Relaxed structures: VTa2NbO8

In VTa2NbO8, every V atom was replaced by Ti or Mn. Each began in the structure of VTa2NbO8, and the atoms and the lattice relaxed within its symmetry.

VTa2NbO8 (Imm2), spin-polarized, unstable to distortion according to a learned potential, relaxed in PBEsol:
{"group": "Imm2", "cell": {"a": 6.737, "b": 6.806, "c": 5.917}, "sites": [["Nb", "2a", 0, 0, 0.5107], ["O", "4c", 0.2019, 0.5, 0.496], ["O", "4c", 0.2024, 0.5, 0.0045], ["O", "4d", 0, 0.2058, 0.2434], ["O", "4d", 0, 0.21, 0.7533], ["Ta", "2a", 0, 0, 0.9899], ["Ta", "2b", 0, 0.5, 0.2508], ["V", "2b", 0, 0.5, 0.7542]]}

TiTa2NbO8 (Imm2), spin-polarized, relaxed in PBEsol:
{"group": "Imm2", "cell": {"a": 6.768, "b": 6.853, "c": 5.889}, "sites": [["Nb", "2a", 0, 0, 0.5075], ["O", "4c", 0.2016, 0.5, 0.0006], ["O", "4c", 0.2024, 0.5, 0.4994], ["O", "4d", 0, 0.2075, 0.2448], ["O", "4d", 0, 0.2111, 0.7552], ["Ta", "2a", 0, 0, 0.9921], ["Ta", "2b", 0, 0.5, 0.2495], ["Ti", "2b", 0, 0.5, 0.7509]]}
